Al4SeS3H4 (P1)

This crystal was built from GaSeH (P1) by replacing Ga by Al, then replacing 75% of the Se by S in an ordered pattern.

How was it computed?
The geometry is from r2SCAN+D3(BJ) (our DFT code, 500 eV cutoff). Values from the hybrid HSE06+D3(BJ) (our DFT code) and rVV10 (our DFT code) follow a separate relaxation.

Computing times, on virtual CPUs of a shared AMD EPYC server
Method | k-points | One run
r2SCAN+D3(BJ) (our DFT code) | 7×4×3 | 71 s on 1 CPU
r2SCAN+D3(BJ) (GPAW) | 7×4×3 | not given
rVV10 (our DFT code) | 7×4×3 | 47 s on 1 CPU
r2SCAN (GPAW) | 7×4×3 | not given
HSE06+D3(BJ) (our DFT code) | 4×3×2 | 1.7 min on 1 CPU
One run is the wall time to compute the 12-atom cell from scratch, at fixed geometry with those k-points, plus any analysis of its bands, orbitals and charges, which differs between methods. Semilocal runs correct the energies, forces and stresses of HSE06+D3(BJ) (our DFT code) for a coarse k-mesh, and a single run's time leaves them out.

The formation energy's elemental references include the S8 molecule. HSE06+D3(BJ) (our DFT code): In tests on layered crystals, this functional made a layer's own lattice about 1% too small, and put the layers about 3% too close. The HSE06+D3(BJ) k-mesh is coarse, which can put its gap about 0.05 eV off.

Where are the atoms?
The crystal is triclinic (P1). Its primitive cell in POSCAR format:
Al4SeS3H4
1.0
-3.6037 -0.0002 0.0195
-0.0008 6.235 -0.0169
1.6771 3.0739 -10.4209
H Al S Se
4 4 3 1
Direct
0.2593 0.7408 0.3947
0.7853 0.3656 0.376
0.6165 0.3118 0.4002
0.1138 0.8264 0.3931
0.0047 0.9907 0.0097
0.5044 0.4989 0.0094
0.3847 0.6193 0.761
0.8854 0.1177 0.7616
0.052 0.6119 0.1082
0.3382 0.3335 0.6635
0.837 0.8346 0.662
0.5605 0.104 0.1255

What is known of its stability?
At 0 K, r2SCAN+D3(BJ) finds it unstable, with imaginary vibration at the zone centre (down to 65i cm⁻¹), though rVV10 finds no imaginary vibration at the zone centre.

What does the calculation predict?
Method | Band gap (eV) | Formation energy (eV/atom) | Volume per atom (Å³) | Bulk modulus (GPa)
r2SCAN+D3(BJ) | 2.27 | −0.655 | 19.48 | n/a
HSE06+D3(BJ) | 2.71 | −0.636 | 18.81 | 19
rVV10 | 1.96 | −0.624 | 19.57 | 19

In r2SCAN+D3(BJ) the gap is indirect; the valence edge is mainly S p and Al p. LDA in the program VASP has no result, as its relaxation didn't settle in 14 steps. RPA@r2SCAN in the program VASP has no result, as it didn't converge within the allowed steps. The cohesive energies that follow leave out zero-point motion and spin-orbit coupling. Auxiliary-field quantum Monte Carlo (AFQMC, in our DFT code with VASP) gives a cohesive energy of 3.63 ± 0.06 eV/atom at the r2SCAN+D3(BJ) geometry, while PBEsol gives 3.67, r2SCAN gives 3.56, Hartree-Fock gives 2.47 and the RPA on Hartree-Fock's orbitals gives 3.37.